VHfMoC3 (P-3m1)

This crystal was modelled from VHfTaC3 (P-3m1; itself made from TaC by substitution) by replacing Ta by Mo.

How was it computed?
r2SCAN: meta-GGA DFT (our DFT code), gave the structure
HSE06: hybrid DFT (our DFT code), at the r2SCAN geometry
PBEsol: plane-wave DFT (our DFT code), relaxed for itself

Computing times, on virtual CPUs of a shared AMD EPYC server
Method | k-points | One run
r2SCAN (our DFT code) | 11×11×2 | 47 s on 1 CPU
r2SCAN (VASP) | 11×11×2 | not given
PBEsol (our DFT code) | 11×11×2 | 28 s on 1 CPU
r2SCAN+SOC (our DFT code) | 11×11×2 | 86 s on 1 CPU
HSE06 (our DFT code) | 10×10×2 | 48 s on 4 CPUs
HISS+SOC (our DFT code) | 10×10×2 | 3 min on 16 CPUs
One run is the wall time to compute the 12-atom cell from scratch, at fixed geometry with those k-points, plus any analysis of its bands, orbitals and charges, which differs between methods.

The formation energy's elemental references include diamond-cubic C. HSE06 tends to make a metal's bands too wide and its moments too large, so a GGA is often nearer to measurement. The density of states is a broadened average over interpolated bands, and can be 20% or more from the value at the Fermi level itself.

Where are the atoms?
The crystal is trigonal (P-3m1). Its primitive cell in POSCAR format:
VHfMoC3
1.0
3.1001 0 0
-1.5501 2.6848 0
0 0 15.1564
C V Hf Mo
6 2 2 2
Direct
0.3333 0.6667 0.4253
0.6667 0.3333 0.5747
0 0 0.7407
0.3333 0.6667 0.9228
0.6667 0.3333 0.0772
0 0 0.2593
0 0 0.5
0 0 0
0.6667 0.3333 0.8341
0.3333 0.6667 0.1659
0.6667 0.3333 0.3419
0.3333 0.6667 0.6581

What is known of its stability?
At 0 K, PBEsol finds an imaginary vibration in a supercell of 600 atoms, which may only come from too few k-points.

What does the calculation predict?
Property | Method and value
Formation energy (eV/atom) | r2SCAN gives −0.519, PBEsol gives −0.468
Volume per atom (Å³) | r2SCAN gives 10.51, PBEsol gives 10.30
Bulk modulus (GPa) | PBEsol gives 307
Density of states within 0.4 eV of E_F (states/eV per atom) | r2SCAN gives 0.42, HSE06 gives 0.33, PBEsol gives 0.42
Shear modulus (GPa) | PBEsol gives 210
Debye temperature from elasticity (K) | PBEsol gives 705

It has no band gap in r2SCAN, and the states at the Fermi level are mainly V d and Mo d. It has none in HSE06 or HISS+SOC either.